Relaxed structures from a DFT study of interstitial C in Nb2O5 (C2/c)

They can include metastable forms and reference structures, such as a clean host or a free molecule. Learned potentials proposed many of the starting structures, and made any amorphous part.

A periodic cell (CNb20O50, charge +2), relaxed in r2SCAN:
71
Lattice="6.3972 -7.3394 0.0298 -7.8231 -2.4465 5.3619 -4.9713 -7.3394 -5.4214" pbc="T T T"
Nb -3.602 -11.068 -4.155
Nb -0.692 -13.433 -4.052
O -5.325 -6.888 -4.084
Nb -3.551 -6.181 -4.054
O -1.791 -10.123 -3.498
O -1.759 -15.026 -3.417
O -4.296 -9.506 -2.961
O 2.121 -11.944 -2.89
O -0.706 -12.467 -2.519
O -7.097 -10.038 -2.502
O -0.711 -7.665 -2.495
O -3.306 -11.892 -2.052
O 3.161 -9.435 -2
O -3.233 -6.965 -2.032
Nb -1.619 -10.836 -1.576
Nb -4.318 -8.498 -1.45
Nb -4.291 -13.452 -1.4
O -6.041 -12.682 -1.362
Nb -7.838 -8.497 -1.361
O -6.088 -7.739 -1.392
Nb 2.178 -6.087 -1.36
Nb 2.319 -11.052 -1.328
Nb -1.369 -6.146 -1.347
O 0.375 -5.376 -1.33
O 0.393 -10.438 -0.91
O -2.564 -9.357 -0.758
O -2.424 -14.239 -0.727
O -8.838 -11.855 -0.728
O 3.941 -6.981 -0.677
O -2.411 -4.549 -0.699
O 1.387 -2.736 -0.256
O -4.936 -14.931 -0.176
O -5.016 -10.037 -0.233
O 1.437 -7.66 -0.205
O -4.876 -5.258 -0.213
C -0.475 -10.579 0.145
O -7.826 -14.39 0.152
O -7.83 -9.469 0.192
O -1.36 -7.117 0.202
O -1.436 -2.171 0.182
O -1.084 -11.754 0.296
O -3.866 -12.536 0.613
O -10.357 -10.151 0.635
O -3.974 -7.718 0.707
O 2.438 -5.261 0.695
O -3.937 -2.818 0.722
O -0.425 -9.626 1.084
Nb -8.497 -11.033 1.272
Nb -4.966 -11.029 1.288
Nb -2.314 -8.524 1.336
O -6.78 -6.878 1.295
Nb -8.582 -6.166 1.31
O -0.389 -4.467 1.328
O -6.75 -11.809 1.352
Nb 1.532 -8.541 1.366
Nb -5.029 -6.12 1.367
Nb -2.155 -3.7 1.4
O -3.178 -10.153 1.978
O -9.53 -7.685 1.993
O -3.145 -5.261 2.023
O -5.686 -9.515 2.466
O 0.587 -7.175 2.497
O -5.67 -4.579 2.475
O -8.533 -5.149 2.821
O -2.121 -7.645 2.898
O -4.646 -6.979 3.367
O -4.663 -2.067 3.39
Nb -2.851 -10.974 4.044
O -1.069 -10.206 4.007
Nb -2.863 -6.046 4.034
Nb -5.701 -3.592 4.036

A periodic cell (CNb20O50, charge +4), relaxed in r2SCAN:
71
Lattice="6.3972 -7.3394 0.0298 -7.8231 -2.4465 5.3619 -4.9713 -7.3394 -5.4214" pbc="T T T"
Nb -3.488 -10.997 -4.114
O -5.302 -6.87 -4.074
Nb -0.787 -13.587 -3.994
Nb -3.443 -6.489 -3.842
O -1.749 -15.069 -3.355
O -1.726 -10.153 -3.391
O 1.84 -11.766 -3.232
O -4.229 -9.456 -2.963
O -7.11 -10.064 -2.572
O -0.755 -12.548 -2.495
O -0.786 -7.582 -2.549
O -3.251 -11.869 -2.049
O 3.179 -9.449 -2.001
O -3.314 -6.943 -1.972
Nb -4.195 -13.344 -1.358
O -6.047 -12.69 -1.375
O 0.375 -10.238 -1.363
Nb -7.84 -8.566 -1.356
O -6.065 -7.825 -1.373
Nb -1.413 -10.976 -1.336
Nb -4.312 -8.635 -1.331
Nb -1.351 -6.04 -1.334
Nb 2.203 -6.034 -1.339
O 0.397 -5.315 -1.321
Nb 2.156 -10.858 -1.178
O -2.606 -14.418 -0.661
O -8.823 -11.911 -0.732
O -2.468 -9.44 -0.705
O 4.029 -6.895 -0.666
O -2.45 -4.516 -0.736
O -5.02 -10.123 -0.253
O -4.97 -5.232 -0.348
O 1.434 -2.75 -0.26
O 1.475 -7.552 -0.124
O -5.321 -14.751 0.109
O -1.46 -11.996 0.169
O -7.828 -9.563 0.161
O -1.419 -7.037 0.2
O -1.421 -2.096 0.17
O -7.457 -14.129 0.419
O -10.34 -10.206 0.558
O -3.991 -2.806 0.59
O -3.951 -12.573 0.677
O -3.956 -7.72 0.669
O 2.601 -5.183 0.68
C -6.292 -14.278 0.893
O -6.809 -6.923 1.244
Nb -5.057 -6.193 1.213
Nb -8.462 -11.1 1.327
O -0.382 -9.355 1.282
Nb -2.145 -8.552 1.327
Nb -8.593 -6.159 1.337
O -0.307 -4.422 1.347
Nb -2.021 -3.61 1.262
O -6.696 -11.75 1.399
Nb -4.923 -10.999 1.366
Nb 1.337 -8.552 1.39
O -3.114 -5.23 1.94
O -3.15 -10.138 2.007
O -9.68 -7.698 2
O -5.657 -4.641 2.369
O -5.661 -9.484 2.503
O 0.659 -7.098 2.583
O -2.122 -7.654 2.931
O -8.522 -5.167 2.854
O -4.626 -6.95 3.33
O -4.647 -2.132 3.324
Nb -2.841 -5.925 3.723
Nb -5.654 -3.691 3.924
Nb -2.79 -10.887 3.992
O -1.015 -10.23 4.019

A periodic cell (CNb20O50), relaxed in r2SCAN:
71
Lattice="6.3972 -7.3394 0.0298 -7.8231 -2.4465 5.3619 -4.9713 -7.3394 -5.4214" pbc="T T T"
Nb -0.779 -13.483 -4.085
Nb -3.495 -11.079 -4.079
O -5.651 -7.377 -4.016
Nb -3.441 -6.159 -3.894
O -1.854 -15.019 -3.385
O -1.802 -10.11 -3.381
C -4.569 -7.911 -3.448
O -4.419 -9.201 -3.199
O 2.064 -12.062 -2.811
O -0.749 -12.511 -2.554
O -7.08 -9.984 -2.602
O -0.617 -7.586 -2.491
O -3.29 -11.855 -2.029
O 3.145 -9.44 -2.046
O -3.005 -6.896 -1.867
Nb -1.503 -10.957 -1.367
O 0.331 -10.277 -1.395
Nb -7.817 -8.52 -1.404
Nb 2.177 -6.119 -1.415
O 0.457 -5.276 -1.354
Nb -4.29 -13.513 -1.322
O -6.038 -12.706 -1.338
Nb 2.12 -10.927 -1.337
Nb -4.267 -8.301 -1.274
O -6.082 -7.699 -1.266
Nb -1.312 -6.031 -1.241
O -2.458 -14.322 -0.696
O -8.825 -11.918 -0.73
O -2.435 -9.378 -0.727
O 3.932 -7 -0.705
O -2.426 -4.523 -0.69
O -4.936 -10.045 -0.329
O -4.984 -15.044 -0.157
O 1.415 -7.641 -0.229
O -4.968 -5.143 -0.178
O 1.442 -2.75 -0.18
O -7.762 -9.517 0.126
O -1.449 -2.219 0.101
O -7.78 -14.474 0.162
O -1.439 -11.955 0.162
O -1.311 -7.026 0.28
O -10.19 -10.161 0.582
O -3.957 -2.812 0.647
O -3.944 -12.606 0.667
O -3.914 -7.639 0.669
O 2.412 -5.291 0.685
Nb -4.962 -11.031 1.211
O -6.732 -11.782 1.263
Nb -8.505 -11.002 1.334
Nb -2.117 -8.613 1.34
Nb 1.427 -8.59 1.333
O -6.735 -6.876 1.326
Nb -8.513 -6.166 1.285
Nb -2.137 -3.717 1.331
O -0.356 -9.362 1.358
Nb -4.977 -6.087 1.373
O -0.347 -4.393 1.379
O -3.164 -10.152 1.957
O -9.499 -7.729 1.974
O -3.132 -5.246 2.026
O -5.677 -9.504 2.391
O 0.649 -7.088 2.528
O -5.661 -4.608 2.532
O -8.52 -5.162 2.811
O -2.132 -7.639 2.88
O -4.626 -7.002 3.369
O -4.653 -2.092 3.36
Nb -2.853 -10.988 3.989
O -1.068 -10.256 4.086
Nb -2.841 -6.092 4.054
Nb -5.66 -3.585 4.08

A periodic cell (CNb20O50, charge +1, atomic moments summing to 0.9 μB), relaxed in r2SCAN:
71
Lattice="6.3972 -7.3394 0.0298 -7.8231 -2.4465 5.3619 -4.9713 -7.3394 -5.4214" pbc="T T T"
Nb -0.818 -13.465 -4.092
Nb -3.505 -11.076 -4.08
O -5.617 -7.371 -4.14
Nb -3.386 -6.106 -3.914
C -4.59 -7.886 -3.54
O -1.823 -15.023 -3.395
O -1.823 -10.094 -3.371
O -4.472 -9.128 -3.219
O 2.04 -12.101 -2.811
O -0.764 -12.525 -2.552
O -7.091 -9.992 -2.594
O -0.626 -7.59 -2.488
O 3.143 -9.465 -2.056
O -3.286 -11.836 -2.03
O -3.023 -6.926 -1.854
Nb -1.496 -10.946 -1.362
O 0.339 -10.285 -1.407
Nb -7.819 -8.527 -1.392
Nb 2.175 -6.127 -1.436
Nb -4.278 -13.487 -1.341
O -6.036 -12.703 -1.34
Nb 2.124 -10.947 -1.335
O -6.057 -7.718 -1.307
O 0.452 -5.288 -1.333
Nb -4.245 -8.301 -1.185
Nb -1.313 -6.049 -1.227
O -2.446 -14.317 -0.703
O -8.834 -11.916 -0.719
O -2.434 -9.384 -0.709
O 3.917 -7.004 -0.714
O -2.427 -4.54 -0.689
O -4.928 -10.057 -0.329
O -4.968 -15.018 -0.166
O 1.414 -7.641 -0.232
O -4.963 -5.16 -0.176
O 1.435 -2.731 -0.166
O -7.777 -9.512 0.141
O -1.459 -2.232 0.095
O -7.772 -14.48 0.171
O -1.421 -11.948 0.165
O -1.323 -7.039 0.299
O -10.222 -10.145 0.592
O -3.962 -2.821 0.641
O -3.936 -12.608 0.663
O -3.923 -7.661 0.699
O 2.415 -5.28 0.684
Nb -4.96 -11.045 1.217
O -6.738 -11.79 1.266
Nb -8.503 -11.014 1.342
Nb 1.434 -8.59 1.325
O -6.728 -6.89 1.326
Nb -8.491 -6.148 1.277
Nb -2.143 -3.715 1.334
O -0.341 -9.374 1.368
Nb -2.096 -8.62 1.375
Nb -4.98 -6.07 1.396
O -0.346 -4.386 1.395
O -3.171 -10.157 1.961
O -9.489 -7.721 1.992
O -3.133 -5.252 2.035
O -5.689 -9.508 2.373
O 0.674 -7.08 2.519
O -5.676 -4.602 2.529
O -8.514 -5.162 2.808
O -2.122 -7.645 2.907
O -4.626 -7.001 3.377
O -4.647 -2.086 3.366
Nb -2.86 -10.993 3.987
O -1.073 -10.259 4.065
Nb -2.839 -6.086 4.064
Nb -5.665 -3.573 4.075

A periodic cell (CNb20O50, charge +3, atomic moments summing to 0.9 μB), relaxed in r2SCAN:
71
Lattice="6.3972 -7.3394 0.0298 -7.8231 -2.4465 5.3619 -4.9713 -7.3394 -5.4214" pbc="T T T"
Nb -3.508 -10.999 -4.102
O -5.302 -6.87 -4.07
Nb -0.795 -13.587 -4.002
Nb -3.449 -6.476 -3.825
O -1.742 -15.079 -3.361
O -1.734 -10.152 -3.387
O 1.843 -11.762 -3.27
O -4.228 -9.455 -2.947
O -7.11 -10.067 -2.562
O -0.786 -7.57 -2.551
O -0.758 -12.55 -2.501
O -3.267 -11.871 -2.044
O 3.217 -9.418 -1.997
O -3.314 -6.934 -1.962
Nb -4.205 -13.368 -1.38
O -6.048 -12.69 -1.381
O 0.343 -10.221 -1.36
Nb -7.837 -8.564 -1.358
O -6.07 -7.826 -1.362
Nb -1.415 -10.979 -1.346
Nb -4.304 -8.639 -1.306
Nb -1.355 -6.019 -1.325
Nb 2.197 -6.042 -1.336
O 0.403 -5.304 -1.322
Nb 2.125 -10.874 -1.233
O -2.605 -14.419 -0.66
O -8.826 -11.91 -0.727
O -2.479 -9.436 -0.696
O 4.031 -6.893 -0.662
O -2.422 -4.506 -0.726
O -4.969 -5.201 -0.311
O -5.017 -10.114 -0.223
O 1.429 -2.741 -0.242
O 1.477 -7.559 -0.136
O -5.32 -14.755 0.073
O -1.447 -12.012 0.163
O -7.837 -9.562 0.16
O -1.405 -7.036 0.197
O -1.385 -2.092 0.178
O -7.464 -14.148 0.395
O -10.35 -10.203 0.57
O -3.95 -2.813 0.619
O -3.952 -12.576 0.672
O -3.944 -7.709 0.669
O 2.596 -5.182 0.683
C -6.292 -14.284 0.859
Nb -5.058 -6.189 1.229
Nb -8.473 -11.096 1.332
O -0.38 -9.365 1.281
Nb -2.135 -8.555 1.322
O -6.807 -6.932 1.253
Nb -8.585 -6.152 1.322
O -0.318 -4.421 1.346
Nb -2.047 -3.598 1.258
O -6.706 -11.753 1.393
Nb -4.922 -11.023 1.387
Nb 1.362 -8.605 1.355
O -3.111 -5.233 1.944
O -3.148 -10.126 1.999
O -9.685 -7.69 1.999
O -5.66 -4.649 2.397
O -5.667 -9.481 2.504
O 0.688 -7.111 2.565
O -8.51 -5.166 2.845
O -2.116 -7.648 2.924
O -4.619 -6.957 3.341
O -4.652 -2.13 3.324
Nb -2.848 -5.924 3.723
Nb -5.666 -3.676 3.937
Nb -2.808 -10.901 3.992
O -1.023 -10.226 4.002

A periodic cell (CNb20O50, charge +4), relaxed in r2SCAN:
71
Lattice="6.3972 -7.3394 0.0298 -7.8231 -2.4465 5.3619 -4.9713 -7.3394 -5.4214" pbc="T T T"
Nb -3.617 -11.083 -4.065
Nb -0.741 -13.472 -4.028
O -5.351 -6.848 -4.05
Nb -3.546 -6.189 -4.05
O -1.777 -10.12 -3.426
O -1.776 -14.992 -3.348
O 2.164 -11.94 -2.859
O -4.289 -9.512 -2.912
O -0.632 -12.391 -2.527
O -7.156 -10.018 -2.437
O -0.43 -7.929 -2.155
O -3.128 -7.013 -2.057
O -3.26 -11.856 -2.003
O 3.111 -9.399 -1.982
Nb -1.591 -11.055 -1.378
Nb -4.245 -8.515 -1.391
Nb 2.181 -5.975 -1.381
Nb -4.308 -13.482 -1.33
O -6.053 -12.656 -1.339
Nb 2.212 -11.002 -1.321
O 0.329 -9.865 -1.342
Nb -7.766 -8.468 -1.273
C 0.331 -8.542 -1.331
O -6.018 -7.729 -1.326
Nb -1.464 -6 -1.307
O 0.341 -5.383 -1.339
O -2.473 -14.292 -0.694
O -8.843 -11.858 -0.727
O -2.446 -9.399 -0.691
O -2.484 -4.468 -0.671
O 3.795 -7.007 -0.618
O 1.083 -7.935 -0.506
O -4.99 -14.979 -0.215
O -4.971 -10.044 -0.235
O -5.106 -5.033 -0.233
O 1.381 -2.769 -0.213
O -7.91 -14.414 0.098
O -1.459 -11.91 0.197
O -1.466 -7.008 0.201
O -1.459 -2.135 0.235
O -7.849 -9.438 0.283
O -10.362 -10.164 0.648
O -3.966 -12.578 0.684
O -3.962 -7.636 0.658
O 2.36 -5.304 0.716
O -3.969 -2.745 0.716
Nb -8.573 -11.197 1.063
O -6.793 -11.756 1.34
Nb -4.974 -11.005 1.306
Nb -2.193 -8.612 1.307
O -6.786 -6.823 1.307
Nb -5.017 -6.107 1.275
O -0.358 -9.271 1.354
Nb -8.595 -6.147 1.355
O -0.418 -4.422 1.362
Nb -2.182 -3.638 1.437
Nb 1.43 -8.702 1.651
O -3.192 -10.126 1.993
O -9.537 -7.752 1.994
O -3.211 -5.202 1.998
O -5.68 -9.471 2.484
O 0.684 -6.982 2.46
O -5.74 -4.578 2.481
O -2.143 -7.621 2.873
O -8.597 -5.164 2.89
O -4.705 -6.917 3.311
O -4.726 -2.075 3.4
O -1.153 -10.207 4.046
Nb -2.803 -6.137 3.958
Nb -2.939 -10.976 4.076
Nb -5.846 -3.69 4.055

A periodic cell (CNb20O50, charge +3, atomic moments summing to 0.9 μB), relaxed in r2SCAN:
71
Lattice="6.3972 -7.3394 0.0298 -7.8231 -2.4465 5.3619 -4.9713 -7.3394 -5.4214" pbc="T T T"
Nb -0.71 -13.657 -4.351
Nb -3.513 -11.089 -4.077
O -5.334 -6.868 -4.07
Nb -3.506 -6.111 -4.104
O -1.743 -15.016 -3.451
O -1.678 -10.204 -3.393
O 2.151 -11.923 -2.897
O -4.197 -9.494 -2.915
O -6.992 -9.942 -2.575
O -0.742 -7.616 -2.502
O -0.41 -12.828 -2.187
O -3.104 -11.907 -2.082
O 3.14 -9.373 -2.077
O -3.261 -6.954 -2.034
Nb -4.23 -13.408 -1.415
O -5.994 -12.634 -1.367
Nb 2.212 -10.875 -1.398
O 0.37 -10.274 -1.358
Nb -7.963 -8.618 -1.447
Nb -4.151 -8.558 -1.373
O -6.047 -7.425 -1.403
C -6.054 -6.104 -1.393
Nb -1.468 -6.083 -1.354
Nb 2.04 -6.071 -1.376
O 0.304 -5.301 -1.372
Nb -1.433 -10.899 -1.341
O -2.424 -14.3 -0.724
O -8.836 -11.844 -0.737
O -2.447 -9.366 -0.711
O 3.99 -6.972 -0.705
O -2.574 -4.57 -0.668
O -5.308 -5.494 -0.563
O -4.941 -14.944 -0.262
O -5.079 -9.935 -0.273
O 1.435 -7.629 -0.25
O 1.441 -2.748 -0.205
O -7.832 -9.465 0.138
O -1.482 -2.187 0.1
O -1.447 -11.904 0.171
O -1.417 -7.031 0.197
O -7.812 -14.339 0.264
O -3.963 -12.53 0.626
O -10.337 -10.142 0.629
O -3.911 -7.66 0.678
O 2.466 -5.272 0.685
O -4.003 -2.855 0.66
Nb -4.983 -10.999 1.244
Nb -8.544 -6.187 1.227
O -6.758 -11.718 1.277
Nb -8.562 -11.044 1.321
O -0.375 -9.309 1.322
Nb 1.396 -8.607 1.3
O -6.784 -6.868 1.318
O -0.345 -4.404 1.344
Nb -2.144 -3.706 1.35
Nb -2.144 -8.532 1.409
Nb -4.957 -6.266 1.543
O -9.585 -7.702 1.944
O -3.178 -10.102 1.963
O -3.126 -5.205 2.048
O -5.701 -9.473 2.447
O -5.681 -4.564 2.426
O 0.716 -7.064 2.481
O -8.507 -5.176 2.811
O -2.12 -7.586 2.959
O -4.625 -6.968 3.421
O -4.658 -2.074 3.353
Nb -2.766 -11.065 3.917
O -1.052 -10.208 4.049
Nb -5.712 -3.689 4.033
Nb -2.791 -6.032 4.119

A periodic cell (CNb20O50, charge +2), relaxed in r2SCAN:
71
Lattice="6.3972 -7.3394 0.0298 -7.8231 -2.4465 5.3619 -4.9713 -7.3394 -5.4214" pbc="T T T"
Nb -0.682 -13.566 -4.14
Nb -3.528 -11.059 -4.065
O -5.323 -6.957 -4.087
Nb -3.527 -6.213 -4.014
O -1.827 -15.034 -3.43
O -1.733 -10.18 -3.387
O 2.12 -12.009 -2.883
O -4.275 -9.542 -2.896
O -7.135 -10.051 -2.571
O -0.664 -12.592 -2.55
O -0.698 -7.623 -2.46
O -3.242 -11.931 -2.062
O 3.175 -9.443 -1.995
O -3.225 -7.01 -1.998
Nb -1.356 -11.151 -1.442
Nb 2.169 -11.02 -1.362
Nb -7.905 -8.536 -1.372
Nb -4.341 -8.51 -1.392
O -6.095 -7.802 -1.419
O 0.375 -10.309 -1.319
Nb -1.395 -6.083 -1.317
Nb 2.173 -6.034 -1.325
O 0.391 -5.337 -1.323
O -6.108 -12.402 -1.151
Nb -4.321 -13.288 -1.146
O -2.398 -9.486 -0.768
O -2.472 -14.309 -0.677
O -8.876 -11.851 -0.667
O 3.958 -7.018 -0.668
O -2.425 -4.55 -0.694
O -4.936 -10.03 -0.169
O 1.461 -7.675 -0.232
O -4.925 -5.224 -0.2
O 1.415 -2.733 -0.183
O -4.906 -14.989 -0.141
O -7.788 -14.438 0.112
O -1.453 -11.992 0.174
O -7.842 -9.511 0.164
O -1.384 -7.082 0.209
O -1.394 -2.207 0.191
O -3.909 -2.91 0.643
O -4.005 -12.605 0.744
O -10.348 -10.189 0.655
O -3.876 -7.732 0.673
O 2.467 -5.266 0.678
Nb -2.124 -8.837 1.019
Nb 1.525 -8.721 1.244
O -0.338 -9.37 1.32
Nb -8.486 -6.223 1.324
Nb -4.902 -6.184 1.343
O -6.783 -11.771 1.393
Nb -8.563 -11.04 1.372
Nb -5.035 -11.01 1.377
O -6.701 -6.906 1.354
O -0.325 -4.512 1.391
Nb -2.077 -3.75 1.361
O -3.136 -10.118 2.023
O -9.535 -7.728 1.993
O -3.088 -5.311 2.049
O 0.56 -7.169 2.403
O -5.683 -9.498 2.505
O -5.63 -4.659 2.521
O -1.694 -7.571 2.804
O -8.513 -5.178 2.83
C -0.55 -7.106 3.035
O -4.508 -7.039 3.358
O -4.692 -2.081 3.355
Nb -2.845 -11.032 4.032
O -1.084 -10.224 4.021
Nb -5.732 -3.621 4.023
Nb -2.861 -5.925 4.112

A periodic cell (CNb20O50, charge +2), relaxed in r2SCAN:
71
Lattice="6.3972 -7.3394 0.0298 -7.8231 -2.4465 5.3619 -4.9713 -7.3394 -5.4214" pbc="T T T"
Nb -0.687 -13.495 -4.061
Nb -3.517 -11.02 -4.116
O -5.334 -6.907 -4.025
Nb -3.574 -6.073 -4.046
O -1.729 -14.996 -3.371
O -1.731 -10.147 -3.41
O -4.272 -9.486 -3.023
O 2.065 -12.008 -2.72
O -0.708 -12.519 -2.518
O -7.011 -9.899 -2.519
O -0.706 -7.558 -2.521
O -3.257 -11.87 -2.052
O 3.102 -9.378 -1.995
O -3.213 -6.996 -2.016
O -6.13 -12.667 -1.469
Nb -4.189 -8.563 -1.45
Nb -4.317 -13.363 -1.432
Nb -1.399 -11.017 -1.354
Nb 2.21 -10.905 -1.264
Nb -7.783 -8.409 -1.302
Nb -1.457 -6.059 -1.329
O 0.346 -5.339 -1.302
O 0.38 -10.327 -1.224
Nb 2.071 -6.14 -1.231
O -5.936 -7.733 -1.081
O -2.41 -9.457 -0.768
O -2.544 -14.277 -0.73
O -8.87 -11.854 -0.705
O 3.963 -6.957 -0.693
O -2.475 -4.525 -0.622
O -4.98 -10.129 -0.31
O -5.042 -14.894 -0.191
O 1.443 -7.688 -0.222
O 1.42 -2.709 -0.241
O -7.848 -9.5 0.143
O -7.805 -14.38 0.161
O -1.469 -11.961 0.214
O -1.377 -7.09 0.175
O -1.421 -2.095 0.182
O -4.947 -5.256 0.329
O -3.794 -7.897 0.541
O -10.356 -10.09 0.622
O 2.46 -5.252 0.646
O -4.069 -12.553 0.654
O -3.909 -2.771 0.71
Nb -8.543 -11.03 1.334
Nb -4.992 -10.937 1.303
Nb -2.041 -8.632 1.324
O -7.149 -7.076 1.28
Nb -8.743 -6.052 1.314
O -0.339 -4.434 1.337
O -6.753 -11.699 1.393
O -0.279 -9.379 1.376
Nb 1.467 -8.592 1.428
Nb -5.283 -7.066 1.365
Nb -2.023 -3.54 1.369
C -4.659 -5.099 1.657
O -3.151 -10.155 1.994
O -9.684 -7.642 2.031
O -3.331 -4.997 2.035
O -5.614 -9.168 2.299
O -5.511 -4.364 2.4
O 0.657 -7.041 2.471
O -2.203 -7.567 2.797
O -8.559 -5.147 2.897
O -4.729 -6.985 3.377
O -4.61 -2.003 3.405
Nb -2.815 -10.905 3.998
O -1.044 -10.183 4.028
Nb -2.914 -6.082 4.046
Nb -5.643 -3.516 4.119

A periodic cell (CNb20O50), relaxed in r2SCAN:
71
Lattice="6.3972 -7.3394 0.0298 -7.8231 -2.4465 5.3619 -4.9713 -7.3394 -5.4214" pbc="T T T"
Nb -3.479 -10.997 -4.088
Nb -0.699 -13.492 -4.007
O -5.424 -6.968 -3.851
Nb -3.55 -6.318 -3.893
O -1.758 -15.027 -3.38
O -1.702 -10.089 -3.427
O 2.159 -11.946 -2.915
O -4.235 -9.446 -2.918
O -0.691 -12.456 -2.492
O -7.117 -10.033 -2.54
O -0.671 -7.603 -2.489
O -3.136 -11.717 -2.043
O 3.184 -9.429 -2.004
O -3.192 -6.973 -1.947
Nb -4.229 -13.231 -1.527
O -6.054 -12.686 -1.353
Nb 2.179 -10.991 -1.354
Nb -7.817 -8.477 -1.385
Nb -1.354 -10.934 -1.307
O 0.435 -10.197 -1.344
Nb -4.245 -8.542 -1.342
O -6.025 -7.794 -1.3
Nb -1.349 -6.051 -1.313
Nb 2.191 -6.082 -1.323
O 0.417 -5.32 -1.293
O -2.435 -14.251 -0.762
O -8.821 -11.838 -0.746
O -2.424 -9.393 -0.684
O 3.986 -6.97 -0.653
O -2.406 -4.521 -0.683
O -5.738 -15.603 -0.395
C -4.79 -14.83 -0.168
O -4.965 -10.08 -0.228
O 1.452 -7.622 -0.183
O -4.938 -5.189 -0.241
O 1.457 -2.715 -0.22
O -7.877 -14.361 0.182
O -1.375 -11.92 0.204
O -7.838 -9.465 0.159
O -1.391 -7.046 0.221
O -1.395 -2.183 0.188
O -3.915 -12.554 0.633
O -10.328 -10.147 0.639
O -3.934 -7.707 0.695
O 2.436 -5.239 0.718
O -3.92 -2.808 0.675
O -6.718 -11.768 1.316
Nb -8.483 -11.016 1.323
Nb -4.935 -11.04 1.329
Nb 1.454 -8.618 1.345
O -6.757 -6.866 1.299
Nb -8.579 -6.197 1.296
Nb -4.975 -6.17 1.302
O -0.336 -9.332 1.354
Nb -2.117 -8.597 1.352
O -0.302 -4.405 1.444
Nb -2.109 -3.72 1.37
O -3.16 -10.134 1.996
O -9.501 -7.729 2.045
O -3.142 -5.247 1.987
O -5.639 -4.609 2.443
O -5.672 -9.5 2.496
O 0.701 -7.035 2.488
O -8.563 -5.194 2.813
O -2.142 -7.594 2.875
O -4.653 -6.964 3.361
O -4.676 -2.047 3.38
Nb -2.859 -10.999 4.039
O -1.061 -10.37 3.953
Nb -2.879 -6.073 4.046
Nb -5.642 -3.639 3.978

A periodic cell (CNb20O50, charge +1, atomic moments summing to 0.9 μB), relaxed in r2SCAN:
71
Lattice="6.3972 -7.3394 0.0298 -7.8231 -2.4465 5.3619 -4.9713 -7.3394 -5.4214" pbc="T T T"
Nb -0.673 -13.551 -4.153
Nb -3.521 -11.07 -4.052
O -5.331 -6.969 -4.095
Nb -3.537 -6.22 -4.003
O -1.825 -15.041 -3.431
O -1.727 -10.178 -3.395
O 2.111 -12.011 -2.867
O -4.274 -9.537 -2.896
O -7.129 -10.051 -2.571
O -0.654 -12.601 -2.539
O -0.698 -7.617 -2.477
O -3.216 -11.909 -2.064
O 3.171 -9.444 -1.988
O -3.222 -7.011 -1.99
Nb -1.371 -11.166 -1.445
Nb 2.153 -11.012 -1.352
Nb -7.903 -8.528 -1.378
Nb -4.332 -8.52 -1.386
O -6.086 -7.808 -1.412
O 0.368 -10.303 -1.32
Nb -1.396 -6.076 -1.33
Nb 2.165 -6.055 -1.332
O 0.389 -5.335 -1.332
Nb -4.33 -13.313 -1.148
O -6.15 -12.432 -1.136
O -2.397 -9.484 -0.753
O -2.447 -14.303 -0.682
O -8.883 -11.839 -0.672
O 3.952 -7.025 -0.672
O -2.427 -4.551 -0.691
O 1.46 -7.687 -0.252
O -4.937 -10.041 -0.183
O -4.931 -5.224 -0.192
O 1.413 -2.73 -0.169
O -4.905 -14.974 -0.11
O -7.796 -14.452 0.119
O -1.434 -11.989 0.184
O -7.836 -9.511 0.158
O -1.375 -7.098 0.179
O -1.401 -2.205 0.195
O -3.916 -2.91 0.648
O -10.346 -10.187 0.655
O -3.876 -7.732 0.685
O 2.454 -5.275 0.678
O -3.96 -12.585 0.781
Nb -2.112 -8.831 1.034
O -0.333 -9.377 1.34
Nb 1.529 -8.704 1.251
Nb -8.503 -6.212 1.327
O -6.783 -11.783 1.397
Nb -8.554 -11.042 1.358
Nb -5.025 -11.03 1.361
O -6.708 -6.905 1.352
Nb -4.913 -6.192 1.351
O -0.33 -4.506 1.39
Nb -2.082 -3.751 1.363
O -3.128 -10.125 2.023
O -9.532 -7.728 1.993
O -3.108 -5.3 2.045
O 0.562 -7.149 2.332
O -5.667 -9.497 2.487
O -5.64 -4.661 2.533
O -1.687 -7.519 2.778
O -8.505 -5.189 2.853
C -0.528 -7.068 3.004
O -4.525 -7.048 3.36
O -4.693 -2.081 3.355
Nb -2.85 -11.038 4.032
O -1.091 -10.218 4.025
Nb -5.736 -3.62 4.035
Nb -2.871 -5.929 4.107
